MnGaAlSe4 (R3m)

The starting structure is that of MnGa2S4 (R3m), with S replaced by Se and half of the Ga replaced by Al in one ordered arrangement.

Method
We optimised the atoms and lattice with plane-wave PBE+D3(BJ) in VASP, keeping the symmetry.

Computing times, on virtual CPUs of a shared server
Method | k-points | One run
PBE+D3(BJ) (VASP) | 10×10×10 | 2 min on 16 CPUs
One run is the wall time to compute the 7-atom cell from scratch, at fixed geometry with those k-points, plus any analysis of its bands, orbitals and charges, which differs between methods.

The density of states is a broadened average over interpolated bands, and can be 20% or more from the value at the Fermi level itself. The formation energy's elemental references include antiferromagnetic fcc Mn. The spins were started parallel, and another order may lie lower.

Structure
{"space_group": "R3m (No. 160, hexagonal axes)", "abc_angstrom": [3.828, 3.828, 38.368], "angles": [90, 90, 120], "sites": [["Al", "3a", 0, 0, 0.7665], ["Mn", "3a", 0, 0, 0.2336], ["Ga", "3a", 0, 0, 0.9997], ["Se", "3a", 0, 0, 0.8731], ["Se", "3a", 0, 0, 0.1273], ["Se", "3a", 0, 0, 0.2985], ["Se", "3a", 0, 0, 0.7053]]}

Properties
Formation energy (eV/atom): PBE+D3(BJ) gives −0.527
Spin moment per atom (μB): PBE+D3(BJ) gives 0.64
Volume per atom (Å³): PBE+D3(BJ) gives 23.19
Density of states at E_F (states/eV per atom): PBE+D3(BJ) gives 0.24

It has no band gap in PBE+D3(BJ), and the states at the Fermi level are mainly Mn d and Se p.